Relaxed structures: NiCuAl

In NiCuAl, every Al atom was replaced by Ga, Ru or Sn. Each began in the structure of NiCuAl, and the atoms and the lattice relaxed within its symmetry.

NiCuAl (P3m1), relaxed in LDA (SIESTA):
{"group": "P3m1", "cell": {"a": 2.61, "c": 5.901}, "sites": [["Al", "1a", 0, 0, 0.0104], ["Cu", "1c", "2/3", "1/3", 0.6617], ["Ni", "1b", "1/3", "2/3", 0.3279]]}

NiCuGa (P3m1), relaxed in r2SCAN (our DFT code):
{"group": "P3m1", "cell": {"a": 2.667, "c": 5.963}, "sites": [["Cu", "1c", "2/3", "1/3", 0.6602], ["Ga", "1a", 0, 0, 0.0105], ["Ni", "1b", "1/3", "2/3", 0.3293]]}

NiCuGa (P3m1), relaxed in LDA (SIESTA):
{"group": "P3m1", "cell": {"a": 2.629, "c": 5.897}, "sites": [["Cu", "1c", "2/3", "1/3", 0.6588], ["Ga", "1a", 0, 0, 0.0104], ["Ni", "1b", "1/3", "2/3", 0.3308]]}

NiCuRu (P3m1), relaxed in LDA (SIESTA):
{"group": "P3m1", "cell": {"a": 2.557, "c": 6.146}, "sites": [["Cu", "1c", "2/3", "1/3", 0.6565], ["Ni", "1b", "1/3", "2/3", 0.3341], ["Ru", "1a", 0, 0, 0.0093]]}

NiCuSn (P3m1), unstable to distortion according to a learned potential, relaxed in PBEsol (our DFT code):
{"group": "P3m1", "cell": {"a": 3.053, "c": 5.68}, "sites": [["Cu", "1c", "2/3", "1/3", 0.6431], ["Ni", "1b", "1/3", "2/3", 0.3449], ["Sn", "1a", 0, 0, 0.0121]]}

NiCuSn (P3m1), unstable to distortion according to a learned potential, relaxed in r2SCAN (our DFT code):
{"group": "P3m1", "cell": {"a": 3.105, "c": 5.616}, "sites": [["Cu", "1c", "2/3", "1/3", 0.6415], ["Ni", "1b", "1/3", "2/3", 0.3453], ["Sn", "1a", 0, 0, 0.0132]]}

NiCuSn (P3m1), unstable to distortion according to a learned potential, relaxed in LDA (SIESTA):
{"group": "P3m1", "cell": {"a": 3.0, "c": 5.71}, "sites": [["Cu", "1c", "2/3", "1/3", 0.6404], ["Ni", "1b", "1/3", "2/3", 0.3468], ["Sn", "1a", 0, 0, 0.0128]]}

NiCuGa (P3m1), held on the lattice of NiCuAl, relaxed in PBEsol (our DFT code):
{"group": "P3m1", "cell": {"a": 2.646, "c": 5.952}, "sites": [["Cu", "1c", "2/3", "1/3", 0.6604], ["Ga", "1a", 0, 0, 0.0099], ["Ni", "1b", "1/3", "2/3", 0.3297]]}

NiCuGa (P3m1), held on the lattice of NiCuAl, relaxed in r2SCAN (our DFT code):
{"group": "P3m1", "cell": {"a": 2.648, "c": 5.974}, "sites": [["Cu", "1c", "2/3", "1/3", 0.6603], ["Ga", "1a", 0, 0, 0.0102], ["Ni", "1b", "1/3", "2/3", 0.3295]]}

NiCuGa (P3m1), held on the lattice of NiCuAl, relaxed in LDA (SIESTA):
{"group": "P3m1", "cell": {"a": 2.61, "c": 5.901}, "sites": [["Cu", "1c", "2/3", "1/3", 0.6589], ["Ga", "1a", 0, 0, 0.0101], ["Ni", "1b", "1/3", "2/3", 0.331]]}
